Relaxed structures: Mg2BeCd2HgTe6

In Mg2BeCd2HgTe6, every Te atom was replaced by S or Se. Each began in the structure of Mg2BeCd2HgTe6, and the atoms and the lattice relaxed within its symmetry.

Mg2BeCd2HgTe6 (Pm), relaxed in r2SCAN (VASP):
{"group": "Pm", "cell": {"a": 7.799, "b": 4.501, "c": 11.089, "beta": 90.08}, "sites": [["Be", "1a", 0.6711, 0, 0.3343], ["Cd", "1b", 0.1675, 0.5, 0.3313], ["Cd", "1b", 0.8298, 0.5, 0.6538], ["Hg", "1b", 0.5037, 0.5, 0.0165], ["Mg", "1a", 0.3414, 0, 0.6693], ["Mg", "1a", 0.9912, 0, 0.0007], ["Te", "1a", 0.3287, 0, 0.9211], ["Te", "1a", 0.6616, 0, 0.5559], ["Te", "1a", 0.9692, 0, 0.2532], ["Te", "1b", 0.1756, 0.5, 0.586], ["Te", "1b", 0.5271, 0.5, 0.2695], ["Te", "1b", 0.8331, 0.5, 0.9085]]}

Mg2BeCd2HgTe6 (Pm), relaxed in PBEsol (VASP):
{"group": "Pm", "cell": {"a": 7.727, "b": 4.467, "c": 11.019, "beta": 90.26}, "sites": [["Be", "1a", 0.6698, 0, 0.3334], ["Cd", "1b", 0.1682, 0.5, 0.3313], ["Cd", "1b", 0.8288, 0.5, 0.6522], ["Hg", "1b", 0.5058, 0.5, 0.0169], ["Mg", "1a", 0.3418, 0, 0.671], ["Mg", "1a", 0.9906, 0, 0.0015], ["Te", "1a", 0.3302, 0, 0.9232], ["Te", "1a", 0.6614, 0, 0.5546], ["Te", "1a", 0.969, 0, 0.2546], ["Te", "1b", 0.1745, 0.5, 0.5853], ["Te", "1b", 0.5277, 0.5, 0.2698], ["Te", "1b", 0.8321, 0.5, 0.9062]]}

Mg2BeCd2HgTe6 (Pm), relaxed in SCAN (VASP):
{"group": "Pm", "cell": {"a": 7.743, "b": 4.493, "c": 11.032, "beta": 90.27}, "sites": [["Be", "1a", 0.6693, 0, 0.3332], ["Cd", "1b", 0.1639, 0.5, 0.3316], ["Cd", "1b", 0.829, 0.5, 0.6546], ["Hg", "1b", 0.5046, 0.5, 0.0173], ["Mg", "1a", 0.3429, 0, 0.6696], ["Mg", "1a", 0.9933, 0, 0.9998], ["Te", "1a", 0.3334, 0, 0.9223], ["Te", "1a", 0.663, 0, 0.5551], ["Te", "1a", 0.9682, 0, 0.2527], ["Te", "1b", 0.1757, 0.5, 0.5866], ["Te", "1b", 0.5246, 0.5, 0.2684], ["Te", "1b", 0.8319, 0.5, 0.9088]]}

Mg2BeCd2HgS6 (Pm), relaxed in PBEsol (VASP):
{"group": "Pm", "cell": {"a": 6.852, "b": 3.952, "c": 9.78, "beta": 90.0}, "sites": [["Be", "1a", 0.6739, 0, 0.6645], ["Cd", "1b", 0.168, 0.5, 0.6686], ["Cd", "1b", 0.8308, 0.5, 0.3482], ["Hg", "1b", 0.5015, 0.5, 0.9794], ["Mg", "1a", 0.344, 0, 0.3314], ["Mg", "1a", 0.9875, 0, 0.9989], ["S", "1a", 0.3218, 0, 0.0819], ["S", "1a", 0.6592, 0, 0.4503], ["S", "1a", 0.9618, 0, 0.7477], ["S", "1b", 0.1813, 0.5, 0.4128], ["S", "1b", 0.5352, 0.5, 0.7244], ["S", "1b", 0.835, 0.5, 0.092]]}

Mg2BeCd2HgS6 (Pm), relaxed in SCAN (VASP):
{"group": "Pm", "cell": {"a": 6.893, "b": 3.956, "c": 9.795, "beta": 90.52}, "sites": [["Be", "1a", 0.6754, 0, 0.6636], ["Cd", "1b", 0.1665, 0.5, 0.6687], ["Cd", "1b", 0.8287, 0.5, 0.3454], ["Hg", "1b", 0.5001, 0.5, 0.9794], ["Mg", "1a", 0.3423, 0, 0.334], ["Mg", "1a", 0.9909, 0, 0.9998], ["S", "1a", 0.3233, 0, 0.085], ["S", "1a", 0.6584, 0, 0.4491], ["S", "1a", 0.9621, 0, 0.7491], ["S", "1b", 0.18, 0.5, 0.412], ["S", "1b", 0.5346, 0.5, 0.7249], ["S", "1b", 0.8377, 0.5, 0.089]]}

Mg2BeCd2HgSe6 (Pm), relaxed in PBEsol (VASP):
{"group": "Pm", "cell": {"a": 7.183, "b": 4.151, "c": 10.249, "beta": 90.15}, "sites": [["Be", "1a", 0.6727, 0, 0.3348], ["Cd", "1b", 0.168, 0.5, 0.3314], ["Cd", "1b", 0.8304, 0.5, 0.6517], ["Hg", "1b", 0.5029, 0.5, 0.0192], ["Mg", "1a", 0.343, 0, 0.6693], ["Mg", "1a", 0.9881, 0, 0.0012], ["Se", "1a", 0.3237, 0, 0.9195], ["Se", "1a", 0.6596, 0, 0.5517], ["Se", "1a", 0.9645, 0, 0.2528], ["Se", "1b", 0.1795, 0.5, 0.5867], ["Se", "1b", 0.5328, 0.5, 0.2742], ["Se", "1b", 0.8346, 0.5, 0.9074]]}

Mg2BeCd2HgSe6 (Pm), relaxed in SCAN (VASP):
{"group": "Pm", "cell": {"a": 7.212, "b": 4.168, "c": 10.243, "beta": 90.02}, "sites": [["Be", "1a", 0.6732, 0, 0.6639], ["Cd", "1b", 0.1688, 0.5, 0.6713], ["Cd", "1b", 0.8325, 0.5, 0.3499], ["Hg", "1b", 0.5028, 0.5, 0.9815], ["Mg", "1a", 0.3413, 0, 0.3293], ["Mg", "1a", 0.9865, 0, 0.9989], ["Se", "1a", 0.322, 0, 0.0793], ["Se", "1a", 0.6581, 0, 0.4466], ["Se", "1a", 0.9641, 0, 0.7476], ["Se", "1b", 0.1822, 0.5, 0.4134], ["Se", "1b", 0.5329, 0.5, 0.7265], ["Se", "1b", 0.8356, 0.5, 0.0917]]}
